Relaxed structures: Ge6S2SeTe3

One point defect at a time was put into Ge6S2SeTe3: S vacancy (site 1 of 2); Ge-on-S antisite (site 1 of 2); Ge vacancy (site 5 of 6). The perfect cell has 24 atoms. Its lattice was held, and the atoms relaxed.

Ge6S2SeTe3 (P1), relaxed in PBEsol (Quantum ESPRESSO):
24
Lattice="-2.1747 -4.0017 6.5059 -2.1747 4.0017 6.5059 -8.5738 2.0008 -6.37" pbc="T T T"
Ge -8.563 2.007 -6.28
Te -5.002 -0.009 -1.587
Te -8.618 1.994 -1.567
Ge -10.738 2.007 0.226
Ge -3.549 2.019 0.217
Ge -7.107 0.019 0.254
Ge -7.107 4.021 0.254
S -6.219 -2.013 1.624
S -2.657 -0.015 1.59
S -6.219 1.989 1.624
Se -9.744 -0.012 1.685
Se -9.744 3.99 1.685
Ge -4.621 0.003 3.101
Ge -8.15 -1.995 3.184
Ge -8.15 2.006 3.184
Te -3.651 -2.01 4.836
Te -3.651 1.992 4.836
Te -7.176 -0.009 4.919
Te -10.793 1.994 4.939
Ge -5.724 2.019 6.723
S -4.831 -0.015 8.095
Ge -3.263 -1.991 9.631
Ge -6.796 0.003 9.607
Ge -3.263 2.011 9.631

A neutral S vacancy (site 1 of 2) in Ge6S2SeTe3 (P1), 24-atom cell, relaxed in PBEsol (Quantum ESPRESSO):
23
Lattice="-2.1747 -4.0017 6.5059 -2.1747 4.0017 6.5059 -8.5738 2.0008 -6.37" pbc="T T T"
Te -8.531 1.922 -1.496
Ge -7.176 0.168 0.187
Ge -3.499 1.96 0.177
Ge -10.693 5.955 0.218
S -2.615 -0.022 1.567
S -6.211 2 1.589
Se -9.727 3.898 1.629
Se -9.742 -0.07 1.696
Ge -4.602 -0.089 3.062
Ge -8.191 1.983 3.209
Ge -8.522 -1.841 3.265
Ge -11.76 3.931 3.32
Te -3.621 -2.093 4.747
Te -3.672 1.954 4.791
Te -10.748 1.89 4.928
Te -7.122 3.967 4.873
Te -7.215 -0.056 4.971
Ge -2.417 0.111 6.563
Ge -5.846 2.183 6.698
Ge -8.79 0.278 7.273
S -4.63 -0.211 8.112
Ge -6.881 0.084 9.375
Ge -3.436 -1.892 9.558

A neutral Ge-on-S antisite (site 1 of 2) in Ge6S2SeTe3 (P1), 24-atom cell, relaxed in PBEsol (Quantum ESPRESSO):
24
Lattice="-2.1747 -4.0017 6.5059 -2.1747 4.0017 6.5059 -8.5738 2.0008 -6.37" pbc="T T T"
Ge -8.575 1.985 -6.293
Te -5.032 0.002 -1.605
Te -8.614 1.996 -1.568
Ge -10.762 2.031 0.194
Ge -3.562 2.023 0.21
Ge -7.063 0.023 0.285
Ge -7.045 3.984 0.269
Ge -6.08 -1.998 1.647
S -2.645 -0.016 1.581
S -6.238 2.001 1.596
Se -9.765 -0.015 1.677
Se -9.737 4.004 1.688
Ge -4.616 -0.076 3.063
Ge -8.126 -1.994 3.214
Ge -8.201 2.004 3.175
Ge -1.138 1.988 3.167
Te -3.642 1.998 4.831
Te -3.626 -2.005 4.858
Te -7.193 -0.018 4.9
Te -10.797 1.985 4.929
Ge -5.793 2.018 6.805
S -4.841 0.005 8.078
Ge -6.812 0.084 9.561
Ge -3.259 2.002 9.643

A neutral Ge vacancy (site 5 of 6) in Ge6S2SeTe3 (P1), 24-atom cell, relaxed in PBEsol (Quantum ESPRESSO):
23
Lattice="-2.1747 -4.0017 6.5059 -2.1747 4.0017 6.5059 -8.5738 2.0008 -6.37" pbc="T T T"
Te -5.032 0.011 -1.581
Te -8.634 2.065 -1.576
Ge -7.496 0 0.007
Ge -10.71 1.935 0.242
Ge -10.674 -1.937 0.265
Ge -3.538 2.016 0.285
Ge -7.062 4.011 0.301
S -2.664 -0.058 1.565
Se -9.682 0 1.694
S -6.121 2.125 1.669
Se -9.749 4.005 1.691
Ge -4.569 0.009 3.132
Ge -8.105 -2.036 3.155
Ge -8.087 2.028 3.197
Ge -11.815 4.021 3.35
Te -3.585 2.001 4.837
Te -3.642 -2.002 4.857
Te -7.164 -0.018 4.884
Te -10.789 1.951 4.92
Ge -5.706 1.99 6.682
S -4.913 0.029 8.081
S -8.333 1.888 8.161
Ge -6.918 -0.027 9.598
